Relaxed structures: NiIn2S4

In NiIn2S4, every Ni atom was replaced by Fe, Zn or Cd. Each began in the structure of NiIn2S4, and the atoms and the lattice relaxed within its symmetry.

ZnIn2S4 (Fd-3m), held on the lattice of NiIn2S4, relaxed in PBEsol:
{"group": "Fd-3m", "origin": 2, "cell": {"a": 10.369}, "sites": [["In", "16c", 0, 0, 0], ["S", "32e", 0.003, 0.003, 0.247], ["Zn", "8b", 0.125, 0.125, 0.625]]}
